Relaxed structures: SrCeN2

Films of SrCeN2 were cut with (10-10) or (11-20) faces. Each has the bulk's composition, and bare surfaces. The in-plane lattice was held at the bulk's, and all atoms relaxed.

SrCeN2 (R-3m), relaxed in r2SCAN:
{"group": "R-3m", "cell": {"a": 3.638, "c": 17.948}, "sites": [["Ce", "3b", 0, 0, 0.5], ["N", "6c", 0, 0, 0.2357], ["Sr", "3a", 0, 0, 0]]}

SrCeN2 (R-3m), relaxed in r2SCAN+D3(BJ):
{"group": "R-3m", "cell": {"a": 3.626, "c": 17.866}, "sites": [["Ce", "3b", 0, 0, 0.5], ["N", "6c", 0, 0, 0.2359], ["Sr", "3a", 0, 0, 0]]}

The (10-10) surface of SrCeN2 (R-3m), 10.4 Å film, relaxed in r2SCAN:
40
Lattice="17.9484 0 0 0 3.6378 0 0 0 22.3953" pbc="T T F"
Sr 6.175 1.819 6.62
Ce 15.049 1.819 6.675
N 1.99 1.819 6.85
N 10.338 1.819 7.128
Sr 11.779 0 7.435
N 16.02 0 7.466
Ce 2.968 0 7.57
N 7.372 0 7.659
Sr 0.123 1.819 8.393
N 13.876 1.819 8.407
Ce 8.923 1.819 8.524
N 4.342 1.819 8.58
N 1.635 0 9.558
Sr 5.951 0 9.681
Ce 14.966 0 9.682
N 10.289 0 9.806
Ce 2.98 1.819 10.694
N 7.797 1.819 10.717
Sr 11.849 1.819 10.666
N 16.086 1.819 10.691
Sr 0.117 0 11.729
N 4.168 0 11.678
Ce 8.986 0 11.701
N 13.828 0 11.704
N 1.676 1.819 12.59
Sr 6.015 1.819 12.715
Ce 14.948 1.819 12.713
N 10.331 1.819 12.838
N 7.624 0 13.816
Ce 3.043 0 13.872
Sr 11.842 0 14.002
N 16.038 0 13.989
N 4.594 1.819 14.736
Ce 8.998 1.819 14.826
N 13.894 1.819 14.93
Sr 0.186 1.819 14.961
N 1.628 0 15.267
N 9.976 0 15.545
Ce 14.865 0 15.72
Sr 5.791 0 15.775

The (10-10) surface of SrCeN2 (R-3m), 10.4 Å film, relaxed in PBEsol:
40
Lattice="17.7605 0 0 0 3.6162 0 0 0 22.3953" pbc="T T F"
Sr 6.108 1.808 6.66
Ce 14.88 1.808 6.693
N 1.962 1.808 6.913
N 10.256 1.808 7.173
Sr 11.677 0 7.441
N 15.84 0 7.481
Ce 2.952 0 7.59
N 7.286 0 7.699
Sr 0.111 1.808 8.42
N 13.74 1.808 8.442
N 4.289 1.808 8.617
Ce 8.829 1.808 8.57
N 1.628 0 9.573
Sr 5.888 0 9.702
Ce 14.816 0 9.688
N 10.169 0 9.802
Sr 11.738 1.808 10.648
Ce 2.939 1.808 10.677
N 7.732 1.808 10.71
N 15.923 1.808 10.7
Sr 0.102 0 11.747
N 4.108 0 11.685
Ce 8.902 0 11.718
N 13.678 0 11.695
N 1.672 1.808 12.593
Sr 5.953 1.808 12.693
Ce 14.785 1.808 12.708
N 10.212 1.808 12.823
Ce 3.011 0 13.825
N 7.552 0 13.778
Sr 11.729 0 13.976
N 15.861 0 13.953
N 4.554 1.808 14.696
Ce 8.889 1.808 14.805
N 13.76 1.808 14.914
Sr 0.163 1.808 14.954
N 1.585 0 15.223
N 9.879 0 15.482
Sr 5.733 0 15.736
Ce 14.721 0 15.702

The (10-10) surface of SrCeN2 (R-3m), 10.4 Å film, relaxed in r2SCAN+D3(BJ):
40
Lattice="17.8664 0 0 0 3.6257 0 0 0 22.3953" pbc="T T F"
Sr 6.135 1.813 6.623
Ce 14.981 1.813 6.676
N 1.97 1.813 6.853
N 10.288 1.813 7.122
Sr 11.733 0 7.439
N 15.951 0 7.473
Ce 2.953 0 7.578
N 7.33 0 7.662
Sr 0.113 1.813 8.409
N 13.809 1.813 8.412
Ce 8.881 1.813 8.522
N 4.315 1.813 8.592
N 1.624 0 9.568
Sr 5.923 0 9.688
Ce 14.896 0 9.683
N 10.247 0 9.798
Ce 2.963 1.813 10.699
N 7.758 1.813 10.71
Sr 11.803 1.813 10.661
N 16.019 1.813 10.69
Sr 0.107 0 11.734
N 4.153 0 11.685
Ce 8.948 0 11.696
N 13.758 0 11.705
N 1.664 1.813 12.597
Sr 5.988 1.813 12.708
Ce 14.881 1.813 12.713
N 10.287 1.813 12.828
N 7.596 0 13.803
Ce 3.03 0 13.873
Sr 11.798 0 13.986
N 15.969 0 13.983
N 4.581 1.813 14.733
Ce 8.958 1.813 14.817
N 13.826 1.813 14.923
Sr 0.178 1.813 14.957
N 1.623 0 15.274
N 9.941 0 15.542
Ce 14.797 0 15.72
Sr 5.776 0 15.772

The (11-20) surface of SrCeN2 (R-3m), 10.8 Å film, relaxed in r2SCAN:
24
Lattice="6.3407 0.0091 0 -2.0956 5.9422 0 0 0 22.0406" pbc="T T F"
Sr -1.048 2.971 6.431
Ce 3.17 0.005 6.616
N 1.417 1.41 6.768
N 2.828 4.541 6.768
N 4.081 1.474 8.056
N 0.164 4.477 8.056
Ce 2.123 2.976 8.158
Sr 0 0 8.278
Sr -1.048 2.971 10.056
Ce 3.17 0.005 10.205
N 1.313 1.548 10.274
N 2.932 4.403 10.274
N 3.98 1.432 11.766
Ce 2.123 2.976 11.836
N 0.265 4.519 11.766
Sr 0 0 11.984
Sr -1.048 2.971 13.763
Ce 3.17 0.005 13.882
N 1.212 1.506 13.985
N 3.033 4.445 13.985
N 3.876 1.57 15.273
N 0.369 4.382 15.273
Ce 2.123 2.976 15.425
Sr 0 0 15.61

The (11-20) surface of SrCeN2 (R-3m), 10.8 Å film, relaxed in PBEsol:
24
Lattice="6.2775 0 0 -2.0831 5.9068 0 0 0 22.0406" pbc="T T F"
Sr -1.042 2.953 6.484
Ce 3.139 0 6.632
N 1.408 1.391 6.814
N 2.787 4.516 6.814
N 4.034 1.456 8.09
N 0.161 4.451 8.09
Ce 2.097 2.953 8.213
Sr 0 0 8.301
Sr -1.042 2.953 10.073
Ce 3.139 0 10.184
N 1.305 1.543 10.275
N 2.89 4.364 10.275
N 3.931 1.41 11.766
N 0.263 4.497 11.766
Ce 2.097 2.953 11.857
Sr 0 0 11.967
Sr -1.042 2.953 13.74
Ce 3.139 0 13.828
N 1.202 1.498 13.951
N 2.992 4.409 13.951
N 3.828 1.563 15.227
N 0.366 4.344 15.227
Ce 2.097 2.953 15.409
Sr 0 0 15.557

The (11-20) surface of SrCeN2 (R-3m), 10.8 Å film, relaxed in r2SCAN+D3(BJ):
24
Lattice="6.3126 0.0066 0 -2.0886 5.9223 0 0 0 22.0406" pbc="T T F"
Sr -1.044 2.961 6.438
Ce 3.156 0.003 6.617
N 1.406 1.405 6.772
N 2.818 4.524 6.772
N 4.062 1.464 8.069
N 0.162 4.464 8.069
Ce 2.112 2.964 8.172
Sr 0 0 8.292
Sr -1.044 2.961 10.059
Ce 3.156 0.003 10.199
N 1.304 1.543 10.272
N 2.92 4.386 10.272
N 3.964 1.425 11.769
Ce 2.112 2.964 11.842
N 0.26 4.504 11.769
Sr 0 0 11.982
Sr -1.044 2.961 13.749
Ce 3.156 0.003 13.869
N 1.206 1.503 13.972
N 3.018 4.426 13.972
N 3.863 1.562 15.269
N 0.361 4.367 15.269
Ce 2.112 2.964 15.424
Sr 0 0 15.602
